Relaxed structures: TiIrGe

In TiIrGe, every Ir atom was replaced by Ru, Pd or Pt. Each began in the structure of TiIrGe, and the atoms and the lattice relaxed within its symmetry.

TiIrGe (P63/mmc), relaxed in PBEsol (our DFT code):
{"group": "P6_3/mmc", "cell": {"a": 4.321, "c": 5.413}, "sites": [["Ge", "2d", "1/3", "2/3", 0.75], ["Ir", "2c", "1/3", "2/3", 0.25], ["Ti", "2a", 0, 0, 0]]}

TiIrGe (P63/mmc), relaxed in r2SCAN+D3(BJ)+SOC (our DFT code):
{"group": "P6_3/mmc", "cell": {"a": 4.317, "c": 5.428}, "sites": [["Ge", "2d", "1/3", "2/3", 0.75], ["Ir", "2c", "1/3", "2/3", 0.25], ["Ti", "2a", 0, 0, 0]]}

TiIrGe (P63/mmc), relaxed in SCAN+rVV10 (VASP):
{"group": "P6_3/mmc", "cell": {"a": 4.29, "c": 5.442}, "sites": [["Ge", "2d", "1/3", "2/3", 0.75], ["Ir", "2c", "1/3", "2/3", 0.25], ["Ti", "2a", 0, 0, 0]]}

TiIrGe (P63/mmc), relaxed in LDA (SIESTA):
{"group": "P6_3/mmc", "cell": {"a": 4.315, "c": 5.356}, "sites": [["Ge", "2d", "1/3", "2/3", 0.75], ["Ir", "2c", "1/3", "2/3", 0.25], ["Ti", "2a", 0, 0, 0]]}

TiRuGe (P63/mmc), unstable to distortion according to a learned potential, relaxed in PBEsol (our DFT code):
{"group": "P6_3/mmc", "cell": {"a": 4.324, "c": 5.268}, "sites": [["Ge", "2d", "1/3", "2/3", 0.75], ["Ru", "2c", "1/3", "2/3", 0.25], ["Ti", "2a", 0, 0, 0]]}

TiRuGe (P63/mmc), unstable to distortion according to a learned potential, relaxed in r2SCAN+D3(BJ)+SOC (our DFT code):
{"group": "P6_3/mmc", "cell": {"a": 4.324, "c": 5.282}, "sites": [["Ge", "2d", "1/3", "2/3", 0.75], ["Ru", "2c", "1/3", "2/3", 0.25], ["Ti", "2a", 0, 0, 0]]}

TiRuGe (P63/mmc), unstable to distortion according to a learned potential, relaxed in SCAN+rVV10 (VASP):
{"group": "P6_3/mmc", "cell": {"a": 4.32, "c": 5.278}, "sites": [["Ge", "2d", "1/3", "2/3", 0.75], ["Ru", "2c", "1/3", "2/3", 0.25], ["Ti", "2a", 0, 0, 0]]}

TiRuGe (P63/mmc), unstable to distortion according to a learned potential, relaxed in LDA (SIESTA):
{"group": "P6_3/mmc", "cell": {"a": 4.31, "c": 5.231}, "sites": [["Ge", "2d", "1/3", "2/3", 0.75], ["Ru", "2c", "1/3", "2/3", 0.25], ["Ti", "2a", 0, 0, 0]]}

TiPdGe (P63/mmc), relaxed in PBEsol (our DFT code):
{"group": "P6_3/mmc", "cell": {"a": 4.311, "c": 5.573}, "sites": [["Ge", "2d", "1/3", "2/3", 0.75], ["Pd", "2c", "1/3", "2/3", 0.25], ["Ti", "2a", 0, 0, 0]]}

TiPdGe (P63/mmc), relaxed in r2SCAN+D3(BJ)+SOC (our DFT code):
{"group": "P6_3/mmc", "cell": {"a": 4.313, "c": 5.58}, "sites": [["Ge", "2d", "1/3", "2/3", 0.75], ["Pd", "2c", "1/3", "2/3", 0.25], ["Ti", "2a", 0, 0, 0]]}

TiPdGe (P63/mmc), relaxed in SCAN+rVV10 (VASP):
{"group": "P6_3/mmc", "cell": {"a": 4.3, "c": 5.592}, "sites": [["Ge", "2d", "1/3", "2/3", 0.75], ["Pd", "2c", "1/3", "2/3", 0.25], ["Ti", "2a", 0, 0, 0]]}

TiPdGe (P63/mmc), relaxed in LDA (SIESTA):
{"group": "P6_3/mmc", "cell": {"a": 4.293, "c": 5.517}, "sites": [["Ge", "2d", "1/3", "2/3", 0.75], ["Pd", "2c", "1/3", "2/3", 0.25], ["Ti", "2a", 0, 0, 0]]}

TiPtGe (P63/mmc), relaxed in PBEsol (our DFT code):
{"group": "P6_3/mmc", "cell": {"a": 4.314, "c": 5.621}, "sites": [["Ge", "2d", "1/3", "2/3", 0.75], ["Pt", "2c", "1/3", "2/3", 0.25], ["Ti", "2a", 0, 0, 0]]}

TiPtGe (P63/mmc), relaxed in r2SCAN+D3(BJ)+SOC (our DFT code):
{"group": "P6_3/mmc", "cell": {"a": 4.31, "c": 5.625}, "sites": [["Ge", "2d", "1/3", "2/3", 0.75], ["Pt", "2c", "1/3", "2/3", 0.25], ["Ti", "2a", 0, 0, 0]]}

TiPtGe (P63/mmc), relaxed in SCAN+rVV10 (VASP):
{"group": "P6_3/mmc", "cell": {"a": 4.283, "c": 5.638}, "sites": [["Ge", "2d", "1/3", "2/3", 0.75], ["Pt", "2c", "1/3", "2/3", 0.25], ["Ti", "2a", 0, 0, 0]]}

TiPtGe (P63/mmc), relaxed in LDA (SIESTA):
{"group": "P6_3/mmc", "cell": {"a": 4.307, "c": 5.559}, "sites": [["Ge", "2d", "1/3", "2/3", 0.75], ["Pt", "2c", "1/3", "2/3", 0.25], ["Ti", "2a", 0, 0, 0]]}
